Relaxed structures: Sn2S2SeTe

Shear strain was applied to Sn2S2SeTe between [11-20] and [1-100]. The strain is the decrease of the right angle between them, in hundredths of a radian. Only the atoms relaxed in the strained cells.

Sn2S2SeTe (P3m1), relaxed in PBE+D3(BJ) (VASP):
{"group": "P3m1", "cell": {"a": 3.805, "c": 11.964}, "sites": [["S", "1b", "1/3", "2/3", 0.2626], ["S", "1c", "2/3", "1/3", 0.7475], ["Se", "1a", 0, 0, 0.4919], ["Sn", "1b", "1/3", "2/3", 0.6253], ["Sn", "1c", "2/3", "1/3", 0.1418], ["Te", "1a", 0, 0, 0.9809]]}

Sn2S2SeTe (P3m1), +1.12% shear strain between [11-20] and [1-100], relaxed in PBE+D3(BJ) (VASP):
6
Lattice="1.9207 3.3055 0 1.8838 -3.2842 0 0 0 -11.9647" pbc="T T T"
Te 0.022 0 -11.736
S 1.899 1.109 -8.944
Sn 1.887 -1.087 -7.481
Se 3.79 0.022 -5.886
S 1.901 -1.088 -3.142
Sn 1.915 1.108 -1.697

Sn2S2SeTe (P3m1), +2.25% shear strain between [11-20] and [1-100], relaxed in PBE+D3(BJ) (VASP):
6
Lattice="1.9394 3.3163 0 1.8652 -3.2735 0 0 0 -11.9647" pbc="T T T"
Te 0.044 0 -11.734
S 1.895 1.12 -8.945
Sn 1.871 -1.076 -7.481
Se 3.775 0.044 -5.886
S 1.9 -1.077 -3.142
Sn 1.928 1.117 -1.698

Sn2S2SeTe (P3m1), +3.38% shear strain between [11-20] and [1-100], relaxed in PBE+D3(BJ) (VASP):
6
Lattice="1.958 3.327 0 1.8466 -3.2627 0 0 0 -11.9647" pbc="T T T"
Te 0.07 -0.003 -11.734
S 1.888 1.132 -8.945
Sn 1.851 -1.062 -7.481
Se 3.756 0.069 -5.885
S 1.903 -1.067 -3.142
Sn 1.946 1.124 -1.699
